Crystal record: CaSSe4 (Cmcm)

CaSSe4 was derived from CaSO4 (Cmcm) by replacing O by Se.

r2SCAN: meta-GGA DFT (VASP), gave the structure
PBEsol: plane-wave DFT (VASP), relaxed for itself
MACE-MPA-0: machine-learned potential, relaxed for itself

Computing times, on virtual CPUs of a shared Intel Xeon server
Method | k-points | One run
r2SCAN (VASP) | 6×6×4 | not given
r2SCAN (GPAW) | 6×6×4 | 8.3 min on 8 CPUs
PBEsol (VASP) | 6×6×4 | not given
HSE06+D3(BJ) (VASP) | 3×3×2 | not given
MACE-MPA-0 | n/a | under 1 s on 1 CPU
One run is the wall time to compute the 12-atom cell from scratch, at fixed geometry with those k-points, plus any analysis of its bands, orbitals and charges, which differs between methods.

A machine-learned potential finds that this structure, once disturbed, distorts and gains at least 52 meV per atom. The formation energy's elemental references include the S8 molecule.

The crystal is orthorhombic, Cmcm (No. 63), with a = 8.748 Å, b = 8.370 Å, c = 10.040 Å. Its sites are Se 8g (0.291, 0.414, 1/4), 8f (0, 0.373, 0.0466); S 4c (0, 0.055, 1/4); Ca 4c (0, 0.626, 1/4). Ca has 8 Se at 2.95 to 3.11 Å.

At 0 K, PBEsol finds it unstable, with imaginary vibration at the zone centre (down to 26i cm⁻¹).

Property | Method and value
Formation energy (eV/atom) | r2SCAN gives −0.548, PBEsol gives −0.467, MACE-MPA-0 gives −0.478
Volume per atom (Å³) | r2SCAN gives 30.63, PBEsol gives 28.35, MACE-MPA-0 gives 30.81
Highest TO phonon at Γ (cm⁻¹) | PBEsol gives 369, MACE-MPA-0 gives 330

It has no band gap in r2SCAN.